Relaxed structures: Cs2TeCl6

Films of Cs2TeCl6 with (111) faces were cut to different thicknesses. Each has the bulk's composition, and bare surfaces. The in-plane lattice was held at the bulk's, and all atoms relaxed.

Cs2TeCl6 (Fm-3m), relaxed in PBE (GPAW):
{"group": "Fm-3m", "cell": {"a": 10.766}, "sites": [["Cl", "24e", 0, 0, 0.2384], ["Cs", "8c", 0.25, 0.25, 0.25], ["Te", "4a", 0, 0, 0]]}

The (111) surface of Cs2TeCl6 (Fm-3m), 6.2 Å film, relaxed in PBE (GPAW):
9
Lattice="7.6086 0 0 -3.8043 6.5893 0 0 0 16.1196" pbc="T T F"
Cl 3.804 0.088 6.589
Cl 1.978 3.251 6.589
Cl 5.631 3.251 6.589
Cs 0 0 6.693
Te 3.804 2.196 8.06
Cs 0 4.393 9.427
Cl 1.978 1.142 9.53
Cl 5.631 1.142 9.53
Cl 3.804 4.305 9.53

The (111) surface of Cs2TeCl6 (Fm-3m), 12.5 Å film, relaxed in PBE (GPAW):
18
Lattice="7.6086 0 0 -3.8043 6.5893 0 0 0 22.3587" pbc="T T F"
Cl 3.804 0.081 6.553
Cl 1.972 3.254 6.553
Cl 5.636 3.254 6.553
Cs 0 0 6.698
Te 3.804 2.196 7.984
Cl 1.996 1.153 9.508
Cl 5.612 1.153 9.508
Cl 3.804 4.284 9.508
Cs 0 4.393 9.649
Cs 3.804 2.196 12.71
Cl 0 2.305 12.85
Cl -1.808 5.437 12.85
Cl 1.808 5.437 12.85
Te 0 4.393 14.375
Cs 0 0 15.661
Cl -1.832 3.335 15.806
Cl 1.832 3.335 15.806
Cl 0 6.508 15.806

The (111) surface of Cs2TeCl6 (Fm-3m), 18.7 Å film, relaxed in PBE (GPAW):
27
Lattice="7.6086 0 0 -3.8043 6.5893 0 0 0 28.5978" pbc="T T F"
Cl 3.804 0.081 6.536
Cl 1.972 3.254 6.536
Cl 5.637 3.254 6.536
Cs 0 0 6.682
Te 3.804 2.196 7.968
Cl 1.997 1.153 9.492
Cl 5.612 1.153 9.492
Cl 3.804 4.284 9.492
Cs 0 4.393 9.616
Cs 3.804 2.196 12.705
Cl 0 2.298 12.815
Cl -1.814 5.44 12.815
Cl 1.814 5.44 12.815
Te 0 4.393 14.299
Cl -1.814 3.345 15.782
Cl 1.814 3.345 15.782
Cl 0 6.488 15.782
Cs 0 0 15.893
Cs 0 4.393 18.982
Cl 1.808 1.044 19.106
Cl 5.801 1.044 19.106
Cl 3.804 4.502 19.106
Te 0 0 20.63
Cs 3.804 2.196 21.916
Cl 0 2.116 22.062
Cl -1.972 5.531 22.062
Cl 1.972 5.531 22.062
